Relaxed structures from a DFT study of interstitial F in C (Fd-3m)

They can include metastable forms and reference structures, such as a clean host or a free molecule. Learned potentials proposed many of the starting structures, and made any amorphous part.

A periodic cell (C128F, charge -1), relaxed in DD-RSH-CAM:
129
Lattice="7.1195 -7.1195 0 7.1195 0 7.1195 0 -7.1195 7.1195" pbc="T T T"
C 6.668 -5.783 1.331
C 4.878 -3.997 1.33
C 3.094 -2.204 1.302
C 1.346 -0.441 1.308
C 7.568 -8.435 2.221
C 5.774 -6.669 2.227
C 3.991 -4.889 2.226
C 2.219 -3.098 2.22
C 6.668 -7.556 3.118
C 4.878 -5.785 3.119
C 8.451 -5.78 3.111
C 3.102 -3.999 3.116
C 6.656 -4.005 3.11
C 1.333 -2.21 3.114
C 4.873 -2.214 3.104
C 3.114 -0.427 3.119
C 7.563 -10.218 4.015
C 5.771 -8.436 4.02
C 9.338 -8.442 4.006
C 3.985 -6.677 4.011
C 7.554 -6.668 4.007
C 2.219 -4.896 4.017
C 5.764 -4.896 4.008
C 3.987 -3.111 4.005
C 6.665 -9.33 4.904
C 4.863 -7.56 4.914
C 8.447 -7.556 4.897
C 3.091 -5.816 4.91
C 6.657 -5.783 4.902
C 10.225 -5.775 4.899
C 1.332 -4.001 4.904
C 4.874 -4.01 4.902
C 8.433 -4.025 4.886
C 3.106 -2.218 4.897
C 6.632 -2.232 4.883
C 4.884 -0.437 4.897
C 3.95 -8.524 5.712
C 2.104 -6.744 5.679
C 7.565 -12.013 5.796
C 5.771 -10.216 5.796
C 9.339 -10.229 5.792
C 7.555 -8.443 5.791
C 11.113 -8.447 5.787
C 5.769 -6.661 5.816
C 9.334 -6.666 5.787
C 3.995 -4.903 5.818
C 7.545 -4.895 5.786
C 5.761 -3.116 5.785
C 2.632 -8.051 6.19
C 6.667 -11.117 6.677
C 4.864 -9.324 6.671
C 8.446 -9.337 6.678
C 6.667 -7.55 6.684
C 10.224 -7.557 6.677
C 1.339 -5.807 6.668
C 8.445 -5.777 6.677
C 12.005 -5.777 6.675
C 4.987 -5.686 6.741
C 3.115 -3.997 6.689
C 6.674 -3.987 6.684
C 10.216 -4.006 6.666
C 8.379 -2.283 6.652
C 4.884 -2.217 6.678
C 6.655 -0.447 6.666
F 3.388 -6.937 7.181
C 2.12 -8.542 7.5
C 7.558 -13.794 7.559
C 5.774 -12.008 7.565
C 9.366 -12.007 7.582
C 3.986 -10.224 7.557
C 7.553 -10.228 7.565
C 11.121 -10.217 7.576
C 5.766 -8.422 7.569
C 9.333 -8.447 7.568
C 12.893 -8.445 7.567
C 7.561 -6.661 7.573
C 11.113 -6.667 7.567
C 9.333 -4.888 7.566
C 5.836 -4.824 7.588
C 7.525 -3.13 7.563
C 4.272 -6.376 7.853
C 6.655 -9.333 8.449
C 8.45 -11.124 8.453
C 10.225 -9.335 8.459
C 8.444 -7.557 8.457
C 12.004 -7.559 8.457
C 4.966 -7.503 8.531
C 6.7 -5.755 8.478
C 10.222 -5.779 8.456
C 4.912 -3.951 8.487
C 8.447 -3.993 8.455
C 6.673 -2.21 8.457
C 3.19 -5.641 8.598
C 9.369 -13.771 9.347
C 7.554 -12.013 9.341
C 5.764 -10.227 9.339
C 9.33 -10.23 9.343
C 3.992 -8.419 9.331
C 7.543 -8.448 9.337
C 11.113 -8.446 9.348
C 9.332 -6.668 9.347
C 11.137 -11.918 9.435
C 12.91 -10.195 9.363
C 5.824 -6.648 9.398
C 7.576 -4.874 9.359
C 8.432 -9.348 10.208
C 12.008 -9.33 10.247
C 10.215 -7.568 10.229
C 6.666 -7.55 10.239
C 8.445 -5.778 10.241
C 10.231 -11.09 10.262
C 4.909 -5.748 10.279
C 6.679 -3.984 10.25
C 11.12 -13.778 11.136
C 9.331 -12.009 11.124
C 7.539 -10.24 11.114
C 11.118 -10.243 11.112
C 9.305 -8.474 11.08
C 5.76 -8.449 11.116
C 7.517 -6.671 11.097
C 12.909 -11.992 11.155
C 8.368 -7.584 11.941
C 12.008 -11.109 12.022
C 10.209 -9.387 11.966
C 6.671 -5.777 12.02
C 12.892 -13.787 12.907
C 11.114 -12.006 12.907
C 9.307 -10.274 12.88
C 7.499 -8.475 12.877

A periodic cell (C128F, net moment 1 μB), relaxed in r2SCAN with forces of up to 0.29 eV/Å left:
129
Lattice="7.1195 -7.1195 0 7.1195 0 7.1195 0 -7.1195 7.1195" pbc="T T T"
F 6.857 -7.04 0.237
C 4.89 -4.008 1.34
C 3.1 -2.22 1.336
C 1.425 -0.386 1.425
C 6.75 -5.631 1.489
C 7.553 -8.421 2.216
C 5.805 -6.655 2.239
C 3.994 -4.9 2.226
C 2.206 -3.112 2.223
C 6.674 -7.55 3.123
C 4.888 -5.787 3.118
C 3.096 -4.011 3.113
C 1.314 -2.22 3.108
C 4.871 -2.235 3.098
C 3.113 -0.438 3.132
C 8.472 -5.752 3.17
C 6.669 -3.972 3.154
C 7.546 -10.234 4.007
C 9.319 -8.454 4.003
C 5.779 -8.447 4.01
C 3.993 -6.675 4.011
C 7.561 -6.664 4.022
C 2.205 -4.901 4.01
C 5.771 -4.897 4.011
C 3.979 -3.126 3.999
C 6.653 -2.278 4.847
C 4.81 -0.461 4.824
C 6.665 -9.341 4.901
C 4.888 -7.561 4.901
C 8.443 -7.562 4.903
C 3.096 -5.791 4.903
C 6.666 -5.782 4.905
C 10.231 -5.781 4.911
C 1.312 -4.016 4.902
C 4.87 -4.029 4.889
C 8.449 -3.994 4.914
C 3.074 -2.24 4.885
C 7.547 -12.028 5.816
C 5.779 -10.232 5.795
C 9.317 -10.243 5.788
C 7.552 -8.452 5.791
C 11.063 -8.481 5.763
C 3.997 -8.449 5.795
C 2.208 -6.673 5.814
C 5.774 -6.672 5.792
C 9.332 -6.673 5.793
C 3.984 -4.904 5.79
C 7.554 -4.893 5.794
C 5.745 -3.159 5.768
C 6.277 -0.859 6.252
C 6.672 -11.119 6.691
C 4.888 -9.342 6.683
C 8.442 -9.342 6.681
C 3.11 -7.557 6.686
C 6.665 -7.562 6.681
C 10.216 -7.571 6.673
C 4.885 -5.785 6.681
C 8.445 -5.783 6.681
C 12.02 -5.814 6.677
C 1.397 -5.718 6.725
C 3.102 -4.004 6.685
C 6.657 -4.012 6.673
C 10.229 -4.003 6.685
C 4.797 -2.312 6.659
C 8.426 -2.211 6.682
C 12.778 -8.577 7.494
C 5.81 -12.008 7.588
C 9.379 -11.964 7.592
C 11.078 -10.263 7.566
C 3.996 -10.233 7.57
C 7.56 -10.223 7.579
C 5.775 -8.451 7.572
C 9.331 -8.452 7.57
C 2.213 -8.426 7.576
C 4.001 -6.667 7.577
C 7.553 -6.673 7.571
C 11.116 -6.682 7.563
C 5.773 -4.895 7.571
C 9.334 -4.894 7.57
C 7.547 -3.114 7.562
C 7.842 -13.503 7.863
C 12.01 -7.574 8.429
C 6.652 -2.218 8.422
C 8.469 -11.078 8.491
C 6.665 -9.34 8.462
C 10.227 -9.337 8.462
C 4.886 -7.562 8.46
C 8.445 -7.563 8.46
C 3.139 -5.762 8.483
C 6.664 -5.784 8.459
C 10.227 -5.788 8.455
C 4.887 -4.002 8.46
C 8.44 -4.003 8.455
C 5.772 -10.233 9.349
C 12.896 -10.225 9.344
C 3.987 -8.452 9.344
C 7.554 -8.451 9.35
C 11.122 -8.445 9.345
C 5.773 -6.673 9.348
C 9.333 -6.674 9.348
C 7.551 -4.894 9.348
C 9.395 -13.77 9.413
C 11.133 -11.999 9.363
C 7.583 -11.916 9.447
C 9.349 -10.205 9.366
C 8.448 -9.332 10.249
C 12.012 -9.335 10.238
C 6.658 -7.569 10.231
C 10.227 -7.561 10.239
C 4.888 -5.783 10.243
C 8.44 -5.788 10.239
C 6.663 -4.004 10.238
C 10.238 -11.109 10.254
C 11.088 -13.795 11.109
C 12.897 -12.017 11.136
C 7.555 -10.24 11.125
C 11.123 -10.224 11.138
C 5.749 -8.474 11.086
C 9.334 -8.444 11.139
C 7.548 -6.681 11.128
C 9.351 -11.996 11.161
C 12.013 -11.124 12.028
C 10.227 -9.336 12.027
C 8.427 -7.565 12.028
C 6.654 -5.816 12.023
C 12.8 -13.857 12.803
C 7.523 -8.523 12.838
C 11.127 -12.017 12.921
C 9.335 -10.222 12.921
